Relaxed structures: PtHg2GaPb2

Films of PtHg2GaPb2 with (11-20) faces were cut to different thicknesses. Each has the bulk's composition, and bare surfaces. Indices refer to the conventional cell of the ordered crystal (R-3m). The in-plane lattice was held at the bulk's, and all atoms relaxed.

The (11-20) surface of PtHg2GaPb2 (R-3m), 4.7 Å film, relaxed in PBE:
12
Lattice="8.6168 0.0305 0 -2.6201 7.756 0 0 0 15.3694" pbc="T T F"
Pb 7.298 1.47 5.954
Pb -1.301 6.317 5.954
Ga 4.308 0.015 6.141
Pt -1.31 3.878 7.408
Hg 4.878 2.696 7.561
Hg 1.119 5.09 7.561
Hg 2.429 1.212 7.808
Hg 3.568 6.574 7.808
Pt 0 0 7.962
Ga 2.998 3.893 9.228
Pb 0.009 2.439 9.415
Pb 5.988 5.348 9.415

The (11-20) surface of PtHg2GaPb2 (R-3m), 7.1 Å film, relaxed in PBE:
18
Lattice="8.6168 0.0305 0 -2.6201 7.756 0 0 0 17.7389" pbc="T T F"
Pb 7.382 1.073 6.267
Pb -1.385 6.713 6.267
Ga 4.308 0.015 6.587
Hg 4.609 2.854 6.727
Hg 1.388 4.933 6.727
Pt -1.31 3.878 6.761
Pt 0 0 8.869
Hg 2.738 0.503 8.869
Pb 0.121 2.765 8.869
Ga 2.998 3.893 8.869
Pb 5.876 5.021 8.869
Hg 3.259 7.283 8.869
Hg 4.609 2.854 11.012
Pt -1.31 3.878 10.978
Hg 1.388 4.933 11.012
Ga 4.308 0.015 11.152
Pb 7.382 1.073 11.472
Pb -1.385 6.713 11.472

The (11-20) surface of PtHg2GaPb2 (R-3m), 9.5 Å film, relaxed in PBE:
24
Lattice="8.6168 0.0305 0 -2.6201 7.756 0 0 0 20.1083" pbc="T T F"
Pb 7.322 1.11 6.402
Hg 4.476 3.09 6.411
Hg 1.52 4.696 6.411
Pb -1.325 6.676 6.402
Ga 4.308 0.015 6.456
Pt -1.31 3.878 6.789
Hg 2.814 0.935 8.69
Hg 3.183 6.851 8.69
Pt 0 0 8.815
Pb 0.132 2.907 8.973
Pb 5.864 4.88 8.973
Ga 2.998 3.893 9.057
Ga 4.308 0.015 11.051
Pb 7.174 1.002 11.135
Pb -1.178 6.785 11.135
Pt -1.31 3.878 11.293
Hg 4.493 2.973 11.418
Hg 1.504 4.813 11.418
Pt 0 0 13.319
Hg 2.83 0.818 13.698
Pb -0.015 2.798 13.707
Ga 2.998 3.893 13.652
Pb 6.012 4.988 13.707
Hg 3.166 6.968 13.698
